Relaxed structures: CdAs2

In CdAs2, every As atom was replaced by P or Bi. Each began in the structure of CdAs2, and the atoms and the lattice relaxed within its symmetry.

CdAs2 (I4122), relaxed in PBEsol+D3(BJ) (Quantum ESPRESSO):
{"group": "I4_122", "cell": {"a": 7.785, "c": 4.656}, "sites": [["As", "8f", 0.0543, 0.25, 0.625], ["Cd", "4a", 0, 0, 0]]}

CdAs2 (I4122), relaxed in PBE (SIESTA):
{"group": "I4_122", "cell": {"a": 8.158, "c": 4.797}, "sites": [["As", "8f", 0.0594, 0.25, 0.625], ["Cd", "4a", 0, 0, 0]]}

CdP2 (I4122), relaxed in PBEsol+D3(BJ) (Quantum ESPRESSO):
{"group": "I4_122", "cell": {"a": 7.524, "c": 4.406}, "sites": [["Cd", "4a", 0, 0, 0], ["P", "8f", 0.0709, 0.25, 0.625]]}

CdP2 (I4122), relaxed in PBE (SIESTA):
{"group": "I4_122", "cell": {"a": 7.828, "c": 4.523}, "sites": [["Cd", "4a", 0, 0, 0], ["P", "8f", 0.0756, 0.25, 0.625]]}

CdBi2 (I4122), relaxed in PBE (SIESTA):
{"group": "I4_122", "cell": {"a": 8.977, "c": 5.393}, "sites": [["Bi", "8f", 0.0316, 0.25, 0.625], ["Cd", "4a", 0, 0, 0]]}

CdP2 (I4122), held on the lattice of CdAs2, relaxed in PBE (SIESTA):
{"group": "I4_122", "cell": {"a": 8.16, "c": 4.797}, "sites": [["Cd", "4a", 0, 0, 0], ["P", "8f", 0.0835, 0.25, 0.625]]}
